Li2ZnIn2Se4S (Cm)

This crystal was built from Cu2ZnIn2S5 (Cm) by replacing 80% of the S by Se in an ordered pattern, then replacing Cu by Li.

Structure relaxed by PBEsol in our DFT code. Also run on that structure: the hybrid HSE06 (VASP). Relaxed separately: the hybrid HSE12s+SOC (our DFT code).

Computing times, on virtual CPUs of a shared AMD EPYC server
Method | k-points | One run
PBEsol (our DFT code) | 6×6×6 | 2 min on 1 CPU
r2SCAN (our DFT code) | 6×6×6 | 1.7 min on 1 CPU
LMBJ (VASP) | 6×6×6 | not given
HSE06 (VASP) | 4×4×4 | not given
HSE12s+SOC (our DFT code) | 4×4×4 | 3.3 min on 16 CPUs
One run is the wall time to compute the 10-atom cell from scratch, at fixed geometry with those k-points, plus any analysis of its bands, orbitals and charges, which differs between methods. Semilocal runs correct the energies, forces and stresses of HSE12s+SOC (our DFT code) for a coarse k-mesh, and a single run's time leaves them out.

The formation energy's elemental references include the S8 molecule. HSE12s is a refit of the screened hybrid HSE06, with more exact exchange of half the range.

Band gap (eV): PBEsol gives 1.42, HSE06 gives 2.48, HSE12s+SOC gives 2.41
Formation energy (eV/atom): PBEsol gives −0.820
Volume per atom (Å³): PBEsol gives 24.28, HSE12s+SOC gives 24.78
Harmonic-mean electron mass (m_e): PBEsol gives 0.170, HSE12s+SOC gives 0.211
Harmonic-mean hole mass (m_e): PBEsol gives 0.40, HSE12s+SOC gives 0.48

In PBEsol the gap is direct; the valence edge is mainly Se p.

At 0 K, PBEsol finds no imaginary vibration at the zone centre.

data_Li2ZnIn2Se4S
_symmetry_space_group_name_H-M 'Cm'
_symmetry_Int_Tables_number 8
_cell_length_a 21.214
_cell_length_b 4.088
_cell_length_c 5.82
_cell_angle_alpha 90
_cell_angle_beta 105.82
_cell_angle_gamma 90
loop_
_atom_site_label
_atom_site_fract_x
_atom_site_fract_y
_atom_site_fract_z
Se1 0.0969 0 0.8635
Se2 0.3056 0 0.0594
S1 0.4976 0 0.2403
Se3 0.6971 0 0.4261
Se4 0.9058 0 0.6263
Li1 0.9968 0 0.0257
Li2 0.2008 0 0.1881
Zn1 0.4091 0 0.3911
In1 0.5937 0 0.5884
In2 0.8019 0 0.7743

Zn has 1 S at 2.28 and 3 Se at 2.47 to 2.50 Å.